Relaxed structures: Ag2HfTeO6

In Ag2HfTeO6, every Te atom was replaced by S, Se or W. Each began in the structure of Ag2HfTeO6, and the atoms and the lattice relaxed within its symmetry.

Ag2HfTeO6 (Fm-3m), unstable to distortion according to a learned potential, relaxed in PBEsol (Quantum ESPRESSO):
{"group": "Fm-3m", "cell": {"a": 7.926}, "sites": [["Ag", "8c", 0.25, 0.25, 0.25], ["Hf", "4a", 0, 0, 0], ["O", "24e", 0, 0, 0.2575], ["Te", "4b", 0, 0, 0.5]]}

Ag2HfTeO6 (Fm-3m), unstable to distortion according to a learned potential, relaxed in r2SCAN (VASP):
{"group": "Fm-3m", "cell": {"a": 7.91}, "sites": [["Ag", "8c", 0.25, 0.25, 0.25], ["Hf", "4a", 0, 0, 0], ["O", "24e", 0, 0, 0.2592], ["Te", "4b", 0, 0, 0.5]]}

Ag2HfSO6 (Fm-3m), unstable to distortion according to a learned potential, relaxed in PBEsol (Quantum ESPRESSO):
{"group": "Fm-3m", "cell": {"a": 7.457}, "sites": [["Ag", "8c", 0.25, 0.25, 0.25], ["Hf", "4a", 0, 0, 0], ["O", "24e", 0, 0, 0.2762], ["S", "4b", 0, 0, 0.5]]}

Ag2HfSO6 (Fm-3m), unstable to distortion according to a learned potential, relaxed in r2SCAN (VASP):
{"group": "Fm-3m", "cell": {"a": 7.477}, "sites": [["Ag", "8c", 0.25, 0.25, 0.25], ["Hf", "4a", 0, 0, 0], ["O", "24e", 0, 0, 0.2764], ["S", "4b", 0, 0, 0.5]]}

Ag2HfSeO6 (Fm-3m), unstable to distortion according to a learned potential, relaxed in PBEsol (Quantum ESPRESSO) (doubtful: two programs disagree under PBEsol):
{"group": "Fm-3m", "cell": {"a": 7.67}, "sites": [["Ag", "8c", 0.25, 0.25, 0.25], ["Hf", "4a", 0, 0, 0], ["O", "24e", 0, 0, 0.2667], ["Se", "4b", 0, 0, 0.5]]}

Ag2HfSeO6 (Fm-3m), unstable to distortion according to a learned potential, relaxed in r2SCAN (VASP) (doubtful: two programs disagree under PBEsol):
{"group": "Fm-3m", "cell": {"a": 7.688}, "sites": [["Ag", "8c", 0.25, 0.25, 0.25], ["Hf", "4a", 0, 0, 0], ["O", "24e", 0, 0, 0.2671], ["Se", "4b", 0, 0, 0.5]]}

Ag2HfWO6 (Fm-3m), unstable to distortion according to a learned potential, relaxed in PBEsol (Quantum ESPRESSO) (doubtful: two programs disagree under PBEsol):
{"group": "Fm-3m", "cell": {"a": 7.921}, "sites": [["Ag", "8c", 0.25, 0.25, 0.25], ["Hf", "4a", 0, 0, 0], ["O", "24e", 0, 0, 0.2589], ["W", "4b", 0, 0, 0.5]]}

Ag2HfWO6 (Fm-3m), unstable to distortion according to a learned potential, relaxed in r2SCAN (VASP) (doubtful: two programs disagree under PBEsol):
{"group": "Fm-3m", "cell": {"a": 7.952}, "sites": [["Ag", "8c", 0.25, 0.25, 0.25], ["Hf", "4a", 0, 0, 0], ["O", "24e", 0, 0, 0.2586], ["W", "4b", 0, 0, 0.5]]}

Ag2HfSeO6 (Fm-3m), held on the lattice of Ag2HfTeO6, relaxed in HSE06 (VASP):
{"group": "Fm-3m", "cell": {"a": 7.906}, "sites": [["Ag", "8c", 0.25, 0.25, 0.25], ["Hf", "4a", 0, 0, 0], ["O", "24e", 0, 0, 0.2686], ["Se", "4b", 0, 0, 0.5]]}

Ag2HfSeO6 (Fm-3m), held on the lattice of Ag2HfTeO6, relaxed in PBEsol (Quantum ESPRESSO):
{"group": "Fm-3m", "cell": {"a": 7.926}, "sites": [["Ag", "8c", 0.25, 0.25, 0.25], ["Hf", "4a", 0, 0, 0], ["O", "24e", 0, 0, 0.267], ["Se", "4b", 0, 0, 0.5]]}

Ag2HfSeO6 (Fm-3m), held on the lattice of Ag2HfTeO6, relaxed in r2SCAN (VASP):
{"group": "Fm-3m", "cell": {"a": 7.91}, "sites": [["Ag", "8c", 0.25, 0.25, 0.25], ["Hf", "4a", 0, 0, 0], ["O", "24e", 0, 0, 0.2675], ["Se", "4b", 0, 0, 0.5]]}
